Relaxed structures: Fe2Pd9Ni

One point defect at a time was put into Fe2Pd9Ni: Fe vacancy; Ni vacancy. The perfect cell has 48 atoms. Its lattice was held, and the atoms relaxed.

Fe2Pd9Ni (P4/mmm), spin-polarized, relaxed in r2SCAN:
{"group": "P4/mmm", "cell": {"a": 3.853, "c": 11.561}, "sites": [["Fe", "2g", 0, 0, 0.3294], ["Ni", "1a", 0, 0, 0], ["Pd", "1c", 0.5, 0.5, 0], ["Pd", "2e", 0, 0.5, 0.5], ["Pd", "2h", 0.5, 0.5, 0.3334], ["Pd", "4i", 0, 0.5, 0.1672]]}

Fe2Pd9Ni (P4/mmm), spin-polarized, relaxed in PBEsol:
{"group": "P4/mmm", "cell": {"a": 3.821, "c": 11.396}, "sites": [["Fe", "2g", 0, 0, 0.3296], ["Ni", "1a", 0, 0, 0], ["Pd", "1c", 0.5, 0.5, 0], ["Pd", "2e", 0, 0.5, 0.5], ["Pd", "2h", 0.5, 0.5, 0.3332], ["Pd", "4i", 0, 0.5, 0.1668]]}

A neutral Fe vacancy in Fe2Pd9Ni (P4/mmm), 48-atom cell, spin-polarized, relaxed in r2SCAN:
{"group": "I4mm", "cell": {"a": 7.705, "c": 23.122}, "sites": [["Fe", "2a", 0, 0, 0.3343], ["Fe", "2a", 0, 0, 0.6648], ["Fe", "2a", 0, 0, 0.8339], ["Fe", "4b", 0, 0.5, 0.1648], ["Fe", "4b", 0, 0.5, 0.3336], ["Ni", "2a", 0, 0, 0.0006], ["Ni", "2a", 0, 0, 0.4999], ["Ni", "4b", 0, 0.5, 0.0014], ["Pd", "8c", 0.2465, 0.2465, 0.8334], ["Pd", "8c", 0.2465, 0.2465, 0.1668], ["Pd", "8c", 0.2478, 0.2478, 0.5001], ["Pd", "8d", 0, 0.2498, 0.5846], ["Pd", "8d", 0, 0.2499, 0.4155], ["Pd", "8d", 0, 0.25, 0.7489], ["Pd", "8d", 0, 0.2506, 0.2513], ["Pd", "8d", 0, 0.2509, 0.9175], ["Pd", "8d", 0, 0.2511, 0.0825]]}

A neutral Fe vacancy in Fe2Pd9Ni (P4/mmm), 48-atom cell, spin-polarized, relaxed in PBEsol:
{"group": "I4mm", "cell": {"a": 7.642, "c": 22.792}, "sites": [["Fe", "2a", 0, 0, 0.3341], ["Fe", "2a", 0, 0, 0.6648], ["Fe", "2a", 0, 0, 0.8347], ["Fe", "4b", 0, 0.5, 0.165], ["Fe", "4b", 0, 0.5, 0.3336], ["Ni", "2a", 0, 0, 0.0007], ["Ni", "2a", 0, 0, 0.5002], ["Ni", "4b", 0, 0.5, 0.0007], ["Pd", "8c", 0.2489, 0.2489, 0.1666], ["Pd", "8c", 0.2492, 0.2492, 0.8335], ["Pd", "8c", 0.2496, 0.2496, 0.5001], ["Pd", "8d", 0, 0.2495, 0.0833], ["Pd", "8d", 0, 0.2498, 0.4164], ["Pd", "8d", 0, 0.2499, 0.7497], ["Pd", "8d", 0, 0.2502, 0.5837], ["Pd", "8d", 0, 0.2502, 0.2503], ["Pd", "8d", 0, 0.2504, 0.917]]}

A neutral Ni vacancy in Fe2Pd9Ni (P4/mmm), 48-atom cell, spin-polarized, relaxed in r2SCAN:
{"group": "I4/mmm", "cell": {"a": 7.705, "c": 23.122}, "sites": [["Fe", "4e", 0, 0, 0.1638], ["Fe", "4e", 0, 0, 0.3348], ["Fe", "8g", 0, 0.5, 0.164], ["Ni", "2b", 0, 0, 0.5], ["Ni", "4c", 0, 0.5, 0], ["Pd", "8h", 0.2454, 0.2454, 0.5], ["Pd", "16m", 0.2472, 0.2472, 0.1667], ["Pd", "16n", 0, 0.2491, 0.0823], ["Pd", "16n", 0, 0.25, 0.2509], ["Pd", "16n", 0, 0.2503, 0.4154]]}

A neutral Ni vacancy in Fe2Pd9Ni (P4/mmm), 48-atom cell, spin-polarized, relaxed in PBEsol:
{"group": "I4/mmm", "cell": {"a": 7.642, "c": 22.792}, "sites": [["Fe", "4e", 0, 0, 0.1637], ["Fe", "4e", 0, 0, 0.3352], ["Fe", "8g", 0, 0.5, 0.1644], ["Ni", "2b", 0, 0, 0.5], ["Ni", "4c", 0, 0.5, 0], ["Pd", "8h", 0.247, 0.247, 0.5], ["Pd", "16m", 0.2486, 0.2486, 0.1665], ["Pd", "16n", 0, 0.2494, 0.0823], ["Pd", "16n", 0, 0.25, 0.2503], ["Pd", "16n", 0, 0.2506, 0.4162]]}
